Crystal record: Cs3SbO4 (Imm2)

Cs3SbO4 was derived from Cs3BiO4 (Imm2) by replacing Bi by Sb.

We optimised the atoms and lattice with plane-wave HSE06 in VASP, keeping the symmetry. We then ran mBJ (VASP) on the result. For comparison we relaxed it with r2SCAN (VASP) and the machine-learned potential MACE-MPA-0+D3(BJ).

Computing times, on virtual CPUs of a shared Intel Xeon server
Method | k-points | One run
HSE06 (VASP) | 3×3×3 | 5 min on 8 CPUs
r2SCAN (VASP) | 5×5×5 | 5 min on 1 CPU
mBJ (VASP) | 5×5×5 | 4.8 min on 1 CPU
B1WC (VASP) | 3×3×3 | 2.9 min on 6 CPUs
HSE06+BSE (VASP) | 5×5×5 | 20 min on 16 CPUs
MACE-MPA-0+D3(BJ) | n/a | under 1 s on 1 CPU
One run is the wall time to compute the 8-atom cell from scratch, at fixed geometry with those k-points, plus any analysis of its bands, orbitals and charges, which differs between methods. Semilocal runs correct the energies, forces and stresses of HSE06 (VASP) for a coarse k-mesh, and a single run's time leaves them out. The time of a method with +BSE in its name includes its semilocal bands and screening, but not the run whose gap it borrows.

A machine-learned potential finds that this structure, once disturbed, distorts and gains at least 10 meV per atom. Spin-orbit coupling is left out of the properties listed below, though the crystal holds Sb. The HSE06 k-mesh is coarse, which can put its gap about 0.05 eV off.

Orthorhombic, Imm2 (No. 44), with a = 6.722 Å, b = 9.207 Å, c = 7.047 Å
O 4c (0.271, 0, 0.311), 4d (0, 0.330, 0.114)
Cs 2a (0, 0, 0.018), 4d (0, 0.238, 0.499)
Sb 2b (1/2, 0, 0.466)

Sb has 4 O at 1.89 Å.

Band gap (eV): HSE06 gives 4.39, r2SCAN gives 3.43, mBJ gives 4.97
Formation energy (eV/atom): HSE06 gives −1.549, r2SCAN gives −1.716, MACE-MPA-0+D3(BJ) gives −1.743
Volume per atom (Å³): HSE06 gives 27.25, r2SCAN gives 26.46, MACE-MPA-0+D3(BJ) gives 26.67
Harmonic-mean electron mass (m_e): r2SCAN gives 0.436, mBJ gives 0.599

In HSE06 the gap is nearly direct. Excitons were added by the Bethe-Salpeter equation (HSE06+BSE, in VASP), on r2SCAN bands moved rigidly to the gap of HSE06. In tests, such excitons' binding energies lay 10 to 90% above those of published calculations. The ions are held still. In a polar crystal their screening weakens the real binding, at times severalfold if it is well under 1 eV. The equation's k-mesh and limited bands can put its refractive index 5% off, or 10% near the absorption edge. HSE06's gap is often 1 to 3 eV too narrow in a wide-gap crystal, and about 1 eV in a thin film, which puts the excitons too low by as much, and an index up to 15% too high. In HSE06+BSE, the lowest direct exciton's binding energy is 1.65 eV, the lowest bright exciton's energy is 3.35 eV and the mean refractive index at 589 nm is 1.81. The binding energy counts from the smallest direct gap, and that exciton is dark or weak.

At 0 K, MACE-MPA-0+D3(BJ) finds a vibration that is very soft or unstable.